Relaxed structures from a DFT study of In on Nb's site in Nb2O5 (C2/c)

They can include metastable forms and reference structures, such as a clean host or a free molecule. Learned potentials proposed many of the starting structures, and made any amorphous part.

A periodic cell (InNb19O50), relaxed in DD-RSH-CAM:
70
Lattice="6.3972 -7.3394 0.0298 -7.8231 -2.4465 5.3619 -4.9713 -7.3394 -5.4214" pbc="T T T"
Nb -0.764 -13.512 -4.094
O -5.547 -6.94 -4.097
Nb -3.51 -11.042 -4.046
In -3.623 -6.39 -4.028
O -1.792 -15.022 -3.358
O -1.701 -10.097 -3.391
O 2.911 -11.867 -2.873
O -4.208 -9.526 -2.816
O -0.828 -7.466 -2.715
O -0.717 -12.5 -2.612
O -7.166 -10.021 -2.645
O -3.14 -11.87 -2.025
O 3.169 -9.404 -1.975
O -3.259 -7.049 -1.958
Nb -1.52 -11.018 -1.487
O 0.482 -10.504 -1.495
O -6.09 -12.762 -1.396
Nb -7.84 -8.509 -1.416
O -6.042 -7.929 -1.368
O 0.307 -5.498 -1.375
Nb -4.256 -8.57 -1.324
Nb -1.489 -6.123 -1.314
Nb 2.118 -6.07 -1.332
Nb -4.373 -13.564 -1.215
Nb 2.229 -10.862 -1.137
O -8.824 -11.947 -0.757
O -2.403 -9.471 -0.709
O 3.907 -7.016 -0.679
O -2.412 -14.356 -0.621
O -2.415 -4.586 -0.577
O -4.95 -14.929 -0.277
O -4.9 -5.206 -0.173
O -4.918 -10.037 -0.1
O 1.443 -7.601 -0.102
O 1.464 -2.746 -0.103
O -7.831 -9.542 0.025
O -7.864 -14.443 0.068
O -1.404 -11.882 0.135
O -1.45 -7.103 0.135
O -1.477 -2.21 0.101
O -10.253 -10.276 0.499
O -3.942 -12.512 0.622
O -3.964 -2.784 0.59
O -3.949 -7.687 0.681
O 2.396 -5.222 0.66
Nb -8.572 -11.004 1.233
Nb -8.487 -5.921 1.203
O -6.742 -11.648 1.3
Nb -2.174 -8.633 1.337
O -6.786 -6.738 1.313
Nb -4.952 -6.148 1.327
Nb -4.987 -11.024 1.378
O -0.369 -9.217 1.365
Nb 1.377 -8.461 1.445
O -0.338 -4.328 1.399
Nb -2.11 -3.736 1.357
O -3.16 -10.11 2.031
O -3.164 -5.232 1.995
O -9.934 -7.359 2.228
O -5.62 -4.678 2.547
O -5.669 -9.529 2.564
O 0.741 -7.032 2.553
O -8.559 -5.066 2.746
O -2.181 -7.612 2.788
O -4.689 -7.041 3.349
O -4.68 -2.133 3.336
Nb -2.876 -6.119 4.012
Nb -5.646 -3.652 4.022
O -7.442 -3.031 4.049
Nb -2.856 -10.948 4.067

A periodic cell (InNb19O50, charge -2), relaxed in DD-RSH-CAM:
70
Lattice="6.3972 -7.3394 0.0298 -7.8231 -2.4465 5.3619 -4.9713 -7.3394 -5.4214" pbc="T T T"
Nb -0.701 -13.513 -4.078
O -5.469 -6.874 -4.077
Nb -3.528 -11.072 -4.028
In -3.512 -6.169 -3.964
O -1.749 -15.025 -3.378
O -1.729 -10.111 -3.407
O 2.123 -11.883 -2.77
O -4.211 -9.517 -2.812
O -0.739 -12.483 -2.599
O -7.142 -10.035 -2.637
O -0.777 -7.582 -2.616
O -3.213 -11.876 -2.051
O 3.161 -9.43 -2.001
O -3.235 -7.025 -1.954
O -6.074 -12.75 -1.42
Nb -1.495 -11.039 -1.407
Nb -7.833 -8.525 -1.404
O -6.03 -7.937 -1.355
Nb -1.448 -6.073 -1.36
Nb -4.324 -13.547 -1.304
Nb 2.113 -10.945 -1.312
O 0.325 -10.359 -1.341
Nb -4.226 -8.549 -1.335
Nb 2.162 -6.085 -1.323
O 0.362 -5.491 -1.334
O -8.81 -11.94 -0.754
O -2.391 -14.345 -0.683
O -2.445 -9.454 -0.681
O 3.942 -7.012 -0.677
O -2.443 -4.566 -0.691
O -4.924 -14.909 -0.332
O -4.912 -10.04 -0.1
O 1.481 -7.624 -0.123
O -4.926 -5.131 -0.111
O 1.474 -2.728 -0.079
O -7.854 -14.434 0.058
O -1.467 -11.957 0.103
O -7.837 -9.527 0.052
O -1.46 -7.075 0.1
O -1.48 -2.193 0.079
O -10.25 -10.244 0.542
O -3.956 -12.562 0.673
O -3.952 -7.652 0.687
O 2.403 -5.221 0.659
O -3.945 -2.757 0.693
O -6.746 -11.636 1.293
Nb -8.597 -11.029 1.28
Nb -2.157 -8.604 1.309
O -6.744 -6.734 1.326
Nb -8.556 -6.134 1.297
O -0.373 -4.287 1.333
Nb -2.177 -3.692 1.325
Nb -4.972 -11.054 1.355
O -0.357 -9.187 1.364
Nb 1.446 -8.546 1.392
Nb -4.956 -6.128 1.356
O -3.148 -10.099 2.01
O -9.46 -7.618 2.022
O -3.15 -5.217 1.994
O 0.78 -7.04 2.519
O -5.641 -9.531 2.572
O -5.609 -4.664 2.605
O -2.179 -7.59 2.768
O -8.572 -5.111 2.754
O -4.664 -7.031 3.354
O -4.663 -2.128 3.365
Nb -2.871 -10.978 4.016
O -1.062 -10.381 4.048
Nb -2.85 -6.092 4.012
Nb -5.659 -3.632 4.081

A periodic cell (InNb19O50, charge -1, net moment 1 μB), relaxed in DD-RSH-CAM:
70
Lattice="6.3972 -7.3394 0.0298 -7.8231 -2.4465 5.3619 -4.9713 -7.3394 -5.4214" pbc="T T T"
Nb -0.715 -13.514 -4.067
Nb -3.516 -11.024 -4.074
O -5.481 -6.866 -4.058
In -3.513 -6.222 -3.895
O -1.762 -15.018 -3.368
O -1.735 -10.108 -3.403
O 2.121 -11.884 -2.78
O -4.205 -9.504 -2.817
O -0.769 -12.466 -2.591
O -7.156 -10.037 -2.62
O -0.782 -7.582 -2.614
O -3.241 -11.857 -2.052
O 3.172 -9.436 -1.999
O -3.236 -7.035 -1.917
Nb -4.208 -13.382 -1.412
O -6.019 -12.856 -1.356
Nb -1.411 -10.986 -1.396
Nb -7.832 -8.538 -1.414
O -6.047 -7.932 -1.353
Nb 2.163 -10.964 -1.312
O 0.361 -10.335 -1.312
Nb -4.232 -8.563 -1.318
Nb -1.428 -6.079 -1.349
Nb 2.168 -6.088 -1.318
O 0.371 -5.484 -1.329
O -8.803 -11.942 -0.759
O -2.524 -14.38 -0.691
O -2.439 -9.459 -0.685
O 3.941 -7.009 -0.662
O -2.436 -4.561 -0.683
O -4.944 -14.989 -0.353
O -4.916 -10.052 -0.104
O 1.482 -7.61 -0.112
O -4.916 -5.137 -0.117
O 1.461 -2.719 -0.127
O -7.851 -14.439 0.071
O -1.484 -11.979 0.065
O -7.841 -9.522 0.05
O -1.453 -7.074 0.111
O -1.476 -2.191 0.085
O -10.252 -10.242 0.532
O -3.965 -12.567 0.667
O -3.954 -7.659 0.695
O 2.403 -5.198 0.669
O -3.942 -2.755 0.696
O -6.751 -11.632 1.296
Nb -8.594 -11.021 1.274
Nb -2.163 -8.6 1.322
O -6.757 -6.726 1.302
Nb -8.581 -6.136 1.305
Nb -2.164 -3.698 1.33
Nb -4.973 -11.058 1.361
O -0.355 -9.184 1.363
Nb 1.449 -8.574 1.377
Nb -4.963 -6.128 1.352
O -0.36 -4.278 1.362
O -3.151 -10.102 2.01
O -9.473 -7.626 2.031
O -3.129 -5.216 1.995
O 0.776 -7.008 2.523
O -5.64 -9.533 2.578
O -5.602 -4.656 2.587
O -2.178 -7.598 2.784
O -8.573 -5.115 2.754
O -4.677 -2.113 3.348
O -4.651 -7.023 3.363
Nb -2.871 -10.972 4.023
O -1.064 -10.377 4.036
Nb -2.867 -6.115 4.025
Nb -5.661 -3.614 4.055
